Relaxed structures: In2Ga5PSb6

A uniaxial stress strained In2Ga5PSb6 along [0001]. Positive strain is tensile. Indices refer to the conventional cell of the ordered crystal (R3m). The atoms and the rest of the lattice relaxed, so that the only stress is the imposed one.

In2Ga5PSb6 (R3m), relaxed in N12 (VASP):
{"group": "R3m", "cell": {"a": 4.34, "c": 74.691}, "sites": [["Ga", "3a", 0, 0, 0.0041], ["Ga", "3a", 0, 0, 0.1381], ["Ga", "3a", 0, 0, 0.4317], ["Ga", "3a", 0, 0, 0.7179], ["Ga", "3a", 0, 0, 0.852], ["In", "3a", 0, 0, 0.288], ["In", "3a", 0, 0, 0.5689], ["P", "3a", 0, 0, 0.4632], ["Sb", "3a", 0, 0, 0.0395], ["Sb", "3a", 0, 0, 0.1738], ["Sb", "3a", 0, 0, 0.3257], ["Sb", "3a", 0, 0, 0.6064], ["Sb", "3a", 0, 0, 0.7532], ["Sb", "3a", 0, 0, 0.8874]]}

In2Ga5PSb6 (R3m), +1.2% uniaxial strain along [0001], relaxed in r2SCAN (VASP):
{"group": "R3m", "cell": {"a": 4.347, "c": 75.904}, "sites": [["Ga", "3a", 0, 0, 0.1478], ["Ga", "3a", 0, 0, 0.282], ["Ga", "3a", 0, 0, 0.5683], ["Ga", "3a", 0, 0, 0.8617], ["Ga", "3a", 0, 0, 0.9957], ["In", "3a", 0, 0, 0.4309], ["In", "3a", 0, 0, 0.7118], ["P", "3a", 0, 0, 0.537], ["Sb", "3a", 0, 0, 0.1127], ["Sb", "3a", 0, 0, 0.2469], ["Sb", "3a", 0, 0, 0.3937], ["Sb", "3a", 0, 0, 0.6744], ["Sb", "3a", 0, 0, 0.8263], ["Sb", "3a", 0, 0, 0.9606]]}

In2Ga5PSb6 (R3m), +1.2% uniaxial strain along [0001], relaxed in PBEsol (VASP):
{"group": "R3m", "cell": {"a": 4.329, "c": 75.569}, "sites": [["Ga", "3a", 0, 0, 0.0042], ["Ga", "3a", 0, 0, 0.1382], ["Ga", "3a", 0, 0, 0.4317], ["Ga", "3a", 0, 0, 0.718], ["Ga", "3a", 0, 0, 0.8521], ["In", "3a", 0, 0, 0.2882], ["In", "3a", 0, 0, 0.5691], ["P", "3a", 0, 0, 0.4631], ["Sb", "3a", 0, 0, 0.0394], ["Sb", "3a", 0, 0, 0.1737], ["Sb", "3a", 0, 0, 0.3256], ["Sb", "3a", 0, 0, 0.6063], ["Sb", "3a", 0, 0, 0.7531], ["Sb", "3a", 0, 0, 0.8872]]}

In2Ga5PSb6 (R3m), +1.2% uniaxial strain along [0001], relaxed in N12 (VASP):
{"group": "R3m", "cell": {"a": 4.329, "c": 75.585}, "sites": [["Ga", "3a", 0, 0, 0.0043], ["Ga", "3a", 0, 0, 0.1381], ["Ga", "3a", 0, 0, 0.4316], ["Ga", "3a", 0, 0, 0.7179], ["Ga", "3a", 0, 0, 0.8521], ["In", "3a", 0, 0, 0.2882], ["In", "3a", 0, 0, 0.5691], ["P", "3a", 0, 0, 0.463], ["Sb", "3a", 0, 0, 0.0394], ["Sb", "3a", 0, 0, 0.1736], ["Sb", "3a", 0, 0, 0.3257], ["Sb", "3a", 0, 0, 0.6064], ["Sb", "3a", 0, 0, 0.7531], ["Sb", "3a", 0, 0, 0.8873]]}

In2Ga5PSb6 (R3m), +2.4% uniaxial strain along [0001], relaxed in r2SCAN (VASP):
{"group": "R3m", "cell": {"a": 4.337, "c": 76.804}, "sites": [["Ga", "3a", 0, 0, 0.1478], ["Ga", "3a", 0, 0, 0.2819], ["Ga", "3a", 0, 0, 0.5682], ["Ga", "3a", 0, 0, 0.8616], ["Ga", "3a", 0, 0, 0.9957], ["In", "3a", 0, 0, 0.4309], ["In", "3a", 0, 0, 0.7118], ["P", "3a", 0, 0, 0.5371], ["Sb", "3a", 0, 0, 0.1128], ["Sb", "3a", 0, 0, 0.247], ["Sb", "3a", 0, 0, 0.3938], ["Sb", "3a", 0, 0, 0.6745], ["Sb", "3a", 0, 0, 0.8264], ["Sb", "3a", 0, 0, 0.9607]]}

In2Ga5PSb6 (R3m), +2.4% uniaxial strain along [0001], relaxed in PBEsol (VASP):
{"group": "R3m", "cell": {"a": 4.317, "c": 76.465}, "sites": [["Ga", "3a", 0, 0, 0.0043], ["Ga", "3a", 0, 0, 0.1382], ["Ga", "3a", 0, 0, 0.4318], ["Ga", "3a", 0, 0, 0.7181], ["Ga", "3a", 0, 0, 0.8521], ["In", "3a", 0, 0, 0.2884], ["In", "3a", 0, 0, 0.5692], ["P", "3a", 0, 0, 0.463], ["Sb", "3a", 0, 0, 0.0393], ["Sb", "3a", 0, 0, 0.1735], ["Sb", "3a", 0, 0, 0.3256], ["Sb", "3a", 0, 0, 0.6062], ["Sb", "3a", 0, 0, 0.753], ["Sb", "3a", 0, 0, 0.8871]]}

In2Ga5PSb6 (R3m), +2.4% uniaxial strain along [0001], relaxed in N12 (VASP):
{"group": "R3m", "cell": {"a": 4.32, "c": 76.482}, "sites": [["Ga", "3a", 0, 0, 0.1478], ["Ga", "3a", 0, 0, 0.282], ["Ga", "3a", 0, 0, 0.5683], ["Ga", "3a", 0, 0, 0.8618], ["Ga", "3a", 0, 0, 0.9956], ["In", "3a", 0, 0, 0.4308], ["In", "3a", 0, 0, 0.7117], ["P", "3a", 0, 0, 0.5371], ["Sb", "3a", 0, 0, 0.1127], ["Sb", "3a", 0, 0, 0.247], ["Sb", "3a", 0, 0, 0.3937], ["Sb", "3a", 0, 0, 0.6744], ["Sb", "3a", 0, 0, 0.8264], ["Sb", "3a", 0, 0, 0.9606]]}

In2Ga5PSb6 (R3m), +3.6% uniaxial strain along [0001], relaxed in r2SCAN (VASP):
{"group": "R3m", "cell": {"a": 4.329, "c": 77.704}, "sites": [["Ga", "3a", 0, 0, 0.1477], ["Ga", "3a", 0, 0, 0.2819], ["Ga", "3a", 0, 0, 0.5682], ["Ga", "3a", 0, 0, 0.8616], ["Ga", "3a", 0, 0, 0.9956], ["In", "3a", 0, 0, 0.4308], ["In", "3a", 0, 0, 0.7117], ["P", "3a", 0, 0, 0.5372], ["Sb", "3a", 0, 0, 0.1128], ["Sb", "3a", 0, 0, 0.2471], ["Sb", "3a", 0, 0, 0.3938], ["Sb", "3a", 0, 0, 0.6745], ["Sb", "3a", 0, 0, 0.8264], ["Sb", "3a", 0, 0, 0.9607]]}

In2Ga5PSb6 (R3m), +3.6% uniaxial strain along [0001], relaxed in PBEsol (VASP):
{"group": "R3m", "cell": {"a": 4.306, "c": 77.361}, "sites": [["Ga", "3a", 0, 0, 0.1478], ["Ga", "3a", 0, 0, 0.2818], ["Ga", "3a", 0, 0, 0.5681], ["Ga", "3a", 0, 0, 0.8617], ["Ga", "3a", 0, 0, 0.9956], ["In", "3a", 0, 0, 0.4307], ["In", "3a", 0, 0, 0.7115], ["P", "3a", 0, 0, 0.5371], ["Sb", "3a", 0, 0, 0.1129], ["Sb", "3a", 0, 0, 0.2471], ["Sb", "3a", 0, 0, 0.3938], ["Sb", "3a", 0, 0, 0.6745], ["Sb", "3a", 0, 0, 0.8265], ["Sb", "3a", 0, 0, 0.9607]]}

In2Ga5PSb6 (R3m), +3.6% uniaxial strain along [0001], relaxed in N12 (VASP):
{"group": "R3m", "cell": {"a": 4.31, "c": 77.378}, "sites": [["Ga", "3a", 0, 0, 0.0045], ["Ga", "3a", 0, 0, 0.1381], ["Ga", "3a", 0, 0, 0.4317], ["Ga", "3a", 0, 0, 0.7181], ["Ga", "3a", 0, 0, 0.8523], ["In", "3a", 0, 0, 0.2885], ["In", "3a", 0, 0, 0.5693], ["P", "3a", 0, 0, 0.4627], ["Sb", "3a", 0, 0, 0.0393], ["Sb", "3a", 0, 0, 0.1735], ["Sb", "3a", 0, 0, 0.3256], ["Sb", "3a", 0, 0, 0.6063], ["Sb", "3a", 0, 0, 0.7529], ["Sb", "3a", 0, 0, 0.8872]]}

In2Ga5PSb6 (R3m), +3.6% uniaxial strain along [0001], other dimensions held, relaxed in r2SCAN (VASP):
{"group": "R3m", "cell": {"a": 4.358, "c": 77.704}, "sites": [["Ga", "3a", 0, 0, 0.0043], ["Ga", "3a", 0, 0, 0.1384], ["Ga", "3a", 0, 0, 0.4318], ["Ga", "3a", 0, 0, 0.7181], ["Ga", "3a", 0, 0, 0.8523], ["In", "3a", 0, 0, 0.2882], ["In", "3a", 0, 0, 0.5692], ["P", "3a", 0, 0, 0.4628], ["Sb", "3a", 0, 0, 0.0393], ["Sb", "3a", 0, 0, 0.1737], ["Sb", "3a", 0, 0, 0.3255], ["Sb", "3a", 0, 0, 0.6062], ["Sb", "3a", 0, 0, 0.753], ["Sb", "3a", 0, 0, 0.8873]]}

In2Ga5PSb6 (R3m), +3.6% uniaxial strain along [0001], other dimensions held, relaxed in PBEsol (VASP):
{"group": "R3m", "cell": {"a": 4.34, "c": 77.361}, "sites": [["Ga", "3a", 0, 0, 0.0043], ["Ga", "3a", 0, 0, 0.1383], ["Ga", "3a", 0, 0, 0.4318], ["Ga", "3a", 0, 0, 0.7181], ["Ga", "3a", 0, 0, 0.8522], ["In", "3a", 0, 0, 0.2884], ["In", "3a", 0, 0, 0.5692], ["P", "3a", 0, 0, 0.4629], ["Sb", "3a", 0, 0, 0.0393], ["Sb", "3a", 0, 0, 0.1736], ["Sb", "3a", 0, 0, 0.3255], ["Sb", "3a", 0, 0, 0.6062], ["Sb", "3a", 0, 0, 0.753], ["Sb", "3a", 0, 0, 0.8872]]}

In2Ga5PSb6 (R3m), +3.6% uniaxial strain along [0001], other dimensions held, relaxed in N12 (VASP):
{"group": "R3m", "cell": {"a": 4.34, "c": 77.378}, "sites": [["Ga", "3a", 0, 0, 0.1477], ["Ga", "3a", 0, 0, 0.2819], ["Ga", "3a", 0, 0, 0.5683], ["Ga", "3a", 0, 0, 0.8618], ["Ga", "3a", 0, 0, 0.9956], ["In", "3a", 0, 0, 0.4308], ["In", "3a", 0, 0, 0.7116], ["P", "3a", 0, 0, 0.5373], ["Sb", "3a", 0, 0, 0.1127], ["Sb", "3a", 0, 0, 0.2471], ["Sb", "3a", 0, 0, 0.3936], ["Sb", "3a", 0, 0, 0.6744], ["Sb", "3a", 0, 0, 0.8264], ["Sb", "3a", 0, 0, 0.9606]]}
